Relaxed structures: Mg4Hg6Zn4SbTe13

A second Sb atom was put on Te sites at different distances from the first, in Sb-doped Mg2Hg3Zn2Te7. All runs used one cell of 28 atoms, in which the atoms and the lattice relaxed.

Mg4Hg6Zn4SbTe13 (P1), relaxed in r2SCAN:
28
Lattice="0.0018 -8.9626 -0.0104 9.9318 -2.2426 0.0131 -4.1642 -4.4686 10.3064" pbc="T T T"
Mg 6.69 -6.708 0.658
Mg 6.808 -2.257 0.767
Te 5.174 -8.995 1.044
Te 5.142 -4.453 1.069
Hg 0.497 -6.511 2.325
Hg 0.493 -2.44 2.333
Te -1.049 -8.959 2.646
Sb 8.634 -6.722 2.664
Hg 4.354 -8.949 3.761
Hg 4.299 -4.479 3.808
Te 2.633 -11.179 4.167
Te 2.632 -6.734 4.191
Zn -1.959 -8.957 5.131
Zn -1.932 -4.467 5.164
Te 6.543 -8.96 5.54
Te 6.534 -4.47 5.543
Zn 1.526 -11.195 6.568
Zn 1.542 -6.717 6.605
Te 0.065 -8.955 6.882
Te 0.075 -4.477 6.913
Hg 5.2 -8.957 8.044
Hg 5.227 -13.428 8.055
Te 3.5 -11.197 8.342
Te 3.515 -6.709 8.395
Mg -1.063 -13.449 9.489
Mg -1.066 -8.944 9.471
Te -2.644 -6.716 9.943
Te -2.612 -11.199 9.95

Mg4Hg6Zn4SbTe13 (P1), relaxed in PBEsol:
28
Lattice="0.0014 -8.8868 -0.0098 9.846 -2.2232 0.0153 -4.1262 -4.4315 10.24" pbc="T T T"
Mg 6.643 -6.651 0.653
Mg 6.767 -2.238 0.767
Te 5.123 -8.921 1.053
Te 5.09 -4.412 1.076
Hg 0.505 -6.471 2.313
Hg 0.497 -2.404 2.317
Te -1.022 -8.882 2.647
Sb 8.568 -6.666 2.657
Hg 4.313 -8.875 3.743
Hg 4.268 -4.439 3.785
Te 2.614 -11.087 4.138
Te 2.616 -6.674 4.163
Zn -1.948 -8.881 5.106
Zn -1.919 -4.431 5.135
Te 6.484 -8.882 5.509
Te 6.476 -4.435 5.514
Zn 1.513 -11.1 6.519
Zn 1.529 -6.66 6.556
Te 0.07 -8.879 6.831
Te 0.081 -4.44 6.859
Hg 5.18 -13.315 8
Hg 5.152 -8.881 7.987
Te 3.472 -11.104 8.275
Te 3.486 -6.652 8.331
Mg -1.053 -13.338 9.422
Mg -1.061 -8.868 9.406
Te -2.612 -11.107 9.895
Te -2.646 -6.658 9.887

Mg2Hg3Zn2SbTe6 (P1), close pair, relaxed in r2SCAN:
28
Lattice="0.0449 -8.9895 -0.0898 9.9025 -2.2967 0.087 -4.0283 -4.371 10.1932" pbc="T T T"
Mg 6.674 -6.756 0.662
Mg 6.767 -2.288 0.804
Te 5.178 -9.052 0.986
Te 5.126 -4.499 1.053
Hg 0.494 -6.531 2.238
Hg 0.543 -2.433 2.43
Te 8.909 -11.317 2.596
Sb 8.607 -6.806 2.729
Hg 4.573 -8.932 3.815
Hg 4.281 -4.524 3.796
Te 2.752 -11.178 4.095
Te 2.656 -6.792 4.09
Zn -1.83 -8.913 5.004
Zn -1.826 -4.3 5.209
Sb 6.774 -8.93 5.395
Te 6.553 -4.431 5.525
Zn 1.682 -11.177 6.508
Zn 1.618 -6.705 6.508
Te 0.177 -8.961 6.781
Te 0.185 -4.435 6.895
Hg 5.389 -8.777 7.799
Hg 5.297 -13.374 7.974
Te 3.684 -11.079 8.241
Te 3.587 -6.657 8.31
Mg -0.958 -13.474 9.383
Mg -0.958 -8.91 9.356
Te -2.487 -11.186 9.771
Te -2.607 -6.723 9.834

Mg2Hg3Zn2SbTe6 (P1), close pair, relaxed in PBEsol:
28
Lattice="0.0481 -8.9155 -0.0907 9.816 -2.2818 0.0943 -3.9824 -4.3316 10.1162" pbc="T T T"
Mg 6.632 -6.695 0.665
Mg 6.731 -2.258 0.811
Te 5.126 -8.974 0.988
Te 5.081 -4.451 1.054
Hg 0.511 -6.498 2.233
Hg 0.545 -2.411 2.412
Te -0.958 -8.947 2.509
Sb 8.542 -6.765 2.728
Hg 4.523 -8.864 3.775
Hg 4.261 -4.478 3.765
Te 2.741 -11.088 4.062
Te 2.652 -6.732 4.059
Zn -1.809 -8.833 4.978
Zn -1.803 -4.256 5.182
Sb 6.717 -8.853 5.352
Te 6.499 -4.393 5.49
Zn 1.679 -11.087 6.458
Zn 1.612 -6.648 6.456
Te 0.192 -8.889 6.722
Te 0.2 -4.4 6.842
Hg 5.34 -8.711 7.743
Hg 5.262 -13.268 7.911
Te 3.669 -10.988 8.168
Te 3.564 -6.601 8.241
Mg -0.951 -13.373 9.307
Mg -0.945 -8.831 9.282
Te -2.475 -11.094 9.703
Te -2.613 -6.674 9.767

Mg2Hg3Zn2SbTe6 (P1), middle pair, relaxed in r2SCAN:
28
Lattice="0.0367 -8.979 -0.081 9.9241 -2.2848 0.0603 -4.072 -4.3797 10.233" pbc="T T T"
Mg 6.777 -6.733 0.637
Mg 6.784 -2.274 0.771
Te 5.241 -9.001 1.052
Te 5.181 -4.513 1.066
Hg 0.559 -2.267 2.124
Hg 0.493 -6.53 2.293
Te 8.872 -11.243 2.632
Sb 8.74 -6.69 2.648
Hg 4.394 -8.978 3.79
Hg 4.31 -4.47 3.795
Te 2.656 -11.197 4.056
Te 2.664 -6.742 4.132
Zn -1.927 -8.882 5.065
Zn -1.854 -4.344 5.125
Te 6.625 -8.89 5.497
Te 6.546 -4.437 5.54
Zn 1.598 -11.185 6.472
Zn 1.58 -6.701 6.533
Te 0.127 -8.954 6.777
Te 0.118 -4.452 6.89
Hg 5.237 -13.408 7.973
Te 3.591 -11.124 8.213
Hg 5.396 -8.88 8.21
Te 3.547 -6.703 8.32
Mg -0.913 -13.375 9.445
Mg -0.919 -9.031 9.386
Te -2.585 -11.201 9.832
Sb -2.443 -6.752 9.835

Mg2Hg3Zn2SbTe6 (P1), middle pair, relaxed in PBEsol:
28
Lattice="0.0343 -8.8974 -0.0831 9.8397 -2.2618 0.0657 -4.0319 -4.3378 10.1662" pbc="T T T"
Mg 6.743 -6.657 0.637
Mg 6.749 -2.247 0.773
Te 5.197 -8.909 1.054
Te 5.131 -4.462 1.073
Hg 0.569 -2.243 2.148
Hg 0.497 -6.488 2.279
Te 8.812 -11.14 2.638
Sb 8.678 -6.626 2.647
Hg 4.359 -8.88 3.754
Hg 4.284 -4.425 3.771
Te 2.647 -11.089 4.028
Te 2.645 -6.672 4.102
Zn -1.918 -8.798 5.039
Zn -1.842 -4.307 5.095
Te 6.559 -8.805 5.47
Te 6.489 -4.396 5.513
Zn 1.582 -11.083 6.421
Zn 1.567 -6.637 6.487
Te 0.129 -8.871 6.724
Te 0.122 -4.411 6.838
Hg 5.19 -13.292 7.918
Te 3.564 -11.022 8.143
Hg 5.347 -8.811 8.121
Te 3.522 -6.65 8.255
Mg -0.911 -8.941 9.322
Mg -0.905 -13.258 9.38
Te -2.589 -11.097 9.773
Sb -2.451 -6.687 9.782

Mg2Hg3Zn2SbTe6 (P1), far pair, relaxed in r2SCAN:
28
Lattice="0.0114 -8.8997 -0.0353 9.9793 -2.237 0.0309 -4.1533 -4.4043 10.2895" pbc="T T T"
Mg 6.746 -6.67 0.636
Mg 6.843 -2.239 0.757
Te 5.197 -8.934 1.023
Te 5.181 -4.433 1.071
Hg 0.497 -6.477 2.322
Hg 0.516 -2.39 2.359
Te 8.91 -11.127 2.641
Sb 8.687 -6.67 2.657
Hg 4.373 -8.874 3.743
Hg 4.36 -4.468 3.805
Te 2.669 -11.12 4.151
Te 2.631 -6.678 4.186
Zn -1.862 -8.863 5.164
Zn -1.922 -4.423 5.159
Te 6.576 -8.888 5.503
Te 6.585 -4.427 5.528
Zn 1.534 -11.036 6.553
Zn 1.543 -6.709 6.621
Sb 0.075 -8.88 6.886
Te 0.098 -4.431 6.891
Hg 5.341 -13.316 8.03
Hg 5.254 -8.875 8.018
Te 3.554 -11.123 8.297
Te 3.561 -6.625 8.366
Mg -1.027 -13.33 9.447
Mg -1.027 -8.828 9.472
Te -2.587 -11.085 9.933
Te -2.661 -6.635 9.926

Mg2Hg3Zn2SbTe6 (P1), far pair, relaxed in PBEsol:
28
Lattice="0.0239 -8.8664 -0.0164 9.8733 -2.2428 0.0212 -4.1161 -4.4034 10.2151" pbc="T T T"
Mg 6.69 -6.649 0.626
Mg 6.794 -2.237 0.745
Te 5.157 -8.911 1.04
Te 5.129 -4.419 1.071
Hg 0.511 -6.468 2.321
Hg 0.512 -2.369 2.337
Te -1.022 -8.858 2.635
Sb 8.612 -6.667 2.646
Hg 4.315 -8.862 3.722
Hg 4.312 -4.455 3.77
Te 2.655 -11.097 4.137
Te 2.622 -6.661 4.16
Zn -1.858 -8.826 5.149
Zn -1.909 -4.415 5.135
Te 6.506 -8.872 5.471
Te 6.52 -4.429 5.485
Zn 1.505 -11.016 6.515
Zn 1.505 -6.7 6.559
Sb 0.091 -8.867 6.845
Te 0.11 -4.433 6.829
Hg 5.28 -13.299 7.974
Hg 5.183 -8.866 7.957
Te 3.53 -11.112 8.222
Te 3.521 -6.627 8.283
Mg -1.009 -13.299 9.38
Mg -1.034 -8.812 9.399
Te -2.573 -11.068 9.886
Te -2.657 -6.623 9.867
